Relaxed structures: GeSb2SeTe3

A uniaxial stress strained GeSb2SeTe3 along [11-20]. Positive strain is tensile. Indices refer to the conventional cell of the ordered crystal (R3m). The atoms and the rest of the lattice relaxed, so that the only stress is the imposed one.

GeSb2SeTe3 (R3m), relaxed in optB88-vdW (CP2K):
{"group": "R3m", "cell": {"a": 4.306, "c": 41.18}, "sites": [["Ge", "3a", 0, 0, 0.4267], ["Sb", "3a", 0, 0, 0.0063], ["Sb", "3a", 0, 0, 0.5729], ["Se", "3a", 0, 0, 0.7099], ["Te", "3a", 0, 0, 0.1291], ["Te", "3a", 0, 0, 0.2916], ["Te", "3a", 0, 0, 0.8636]]}

GeSb2SeTe3 (R3m), -0.75% uniaxial strain along [11-20], relaxed in rev-vdW-DF2 (VASP):
{"group": "Cm", "cell": {"a": 7.332, "b": 4.192, "c": 13.723, "beta": 99.99}, "sites": [["Ge", "2a", 0.0744, 0.5, 0.722], ["Sb", "2a", 0.4269, 0, 0.2813], ["Sb", "2a", 0.4925, 0.5, 0.9796], ["Se", "2a", 0.2892, 0, 0.8672], ["Te", "2a", 0.1367, 0, 0.4109], ["Te", "2a", 0.2084, 0.5, 0.1253], ["Te", "2a", 0.372, 0.5, 0.6138]]}

GeSb2SeTe3 (R3m), -0.75% uniaxial strain along [11-20], relaxed in optB88-vdW (CP2K):
{"group": "Cm", "cell": {"a": 7.473, "b": 4.273, "c": 13.981, "beta": 99.98}, "sites": [["Ge", "2a", 0.0737, 0.5, 0.7199], ["Sb", "2a", 0.4264, 0, 0.2811], ["Sb", "2a", 0.4929, 0.5, 0.9812], ["Se", "2a", 0.2907, 0, 0.8705], ["Te", "2a", 0.1357, 0, 0.4091], ["Te", "2a", 0.2085, 0.5, 0.1254], ["Te", "2a", 0.372, 0.5, 0.6127]]}

GeSb2SeTe3 (R3m), -1.5% uniaxial strain along [11-20], relaxed in rev-vdW-DF2 (VASP):
{"group": "Cm", "cell": {"a": 7.344, "b": 4.161, "c": 13.757, "beta": 99.71}, "sites": [["Ge", "2a", 0.0746, 0.5, 0.722], ["Sb", "2a", 0.4267, 0, 0.2812], ["Sb", "2a", 0.492, 0.5, 0.9797], ["Se", "2a", 0.2894, 0, 0.8673], ["Te", "2a", 0.1363, 0, 0.4107], ["Te", "2a", 0.2083, 0.5, 0.1252], ["Te", "2a", 0.3726, 0.5, 0.6139]]}

GeSb2SeTe3 (R3m), -1.5% uniaxial strain along [11-20], relaxed in optB88-vdW (CP2K):
{"group": "Cm", "cell": {"a": 7.488, "b": 4.241, "c": 14.015, "beta": 99.67}, "sites": [["Ge", "2a", 0.074, 0.5, 0.72], ["Sb", "2a", 0.4258, 0, 0.2809], ["Sb", "2a", 0.4921, 0.5, 0.9814], ["Se", "2a", 0.2914, 0, 0.8706], ["Te", "2a", 0.135, 0, 0.4088], ["Te", "2a", 0.2086, 0.5, 0.1254], ["Te", "2a", 0.3731, 0.5, 0.6129]]}

GeSb2SeTe3 (R3m), -2.25% uniaxial strain along [11-20], relaxed in rev-vdW-DF2 (VASP):
{"group": "Cm", "cell": {"a": 7.36, "b": 4.129, "c": 13.784, "beta": 99.42}, "sites": [["Ge", "2a", 0.0748, 0.5, 0.7221], ["Sb", "2a", 0.4265, 0, 0.281], ["Sb", "2a", 0.4915, 0.5, 0.9798], ["Se", "2a", 0.2897, 0, 0.8673], ["Te", "2a", 0.1359, 0, 0.4105], ["Te", "2a", 0.2083, 0.5, 0.1253], ["Te", "2a", 0.3733, 0.5, 0.614]]}

GeSb2SeTe3 (R3m), -2.25% uniaxial strain along [11-20], relaxed in optB88-vdW (CP2K):
{"group": "Cm", "cell": {"a": 7.503, "b": 4.209, "c": 14.045, "beta": 99.36}, "sites": [["Ge", "2a", 0.0742, 0.5, 0.72], ["Sb", "2a", 0.4252, 0, 0.2807], ["Sb", "2a", 0.4913, 0.5, 0.9815], ["Se", "2a", 0.2922, 0, 0.8707], ["Te", "2a", 0.1341, 0, 0.4086], ["Te", "2a", 0.2087, 0.5, 0.1255], ["Te", "2a", 0.3743, 0.5, 0.613]]}

GeSb2SeTe3 (R3m), -2.25% uniaxial strain along [11-20], other dimensions held, relaxed in rev-vdW-DF2 (VASP):
{"group": "Cm", "cell": {"a": 7.316, "b": 4.129, "c": 13.699, "beta": 100.25}, "sites": [["Ge", "2a", 0.4263, 0, 0.2778], ["Sb", "2a", 0.0089, 0, 0.0208], ["Sb", "2a", 0.0702, 0.5, 0.7178], ["Se", "2a", 0.2142, 0.5, 0.1345], ["Te", "2a", 0.1307, 0, 0.387], ["Te", "2a", 0.2911, 0, 0.8747], ["Te", "2a", 0.3585, 0.5, 0.5872]]}

GeSb2SeTe3 (R3m), -2.25% uniaxial strain along [11-20], other dimensions held, relaxed in optB88-vdW (CP2K):
{"group": "Cm", "cell": {"a": 7.458, "b": 4.209, "c": 13.948, "beta": 100.27}, "sites": [["Ge", "2a", 0.4267, 0, 0.2799], ["Sb", "2a", 0.0088, 0, 0.0192], ["Sb", "2a", 0.0705, 0.5, 0.718], ["Se", "2a", 0.213, 0.5, 0.1313], ["Te", "2a", 0.1304, 0, 0.388], ["Te", "2a", 0.2912, 0, 0.8746], ["Te", "2a", 0.3594, 0.5, 0.5891]]}
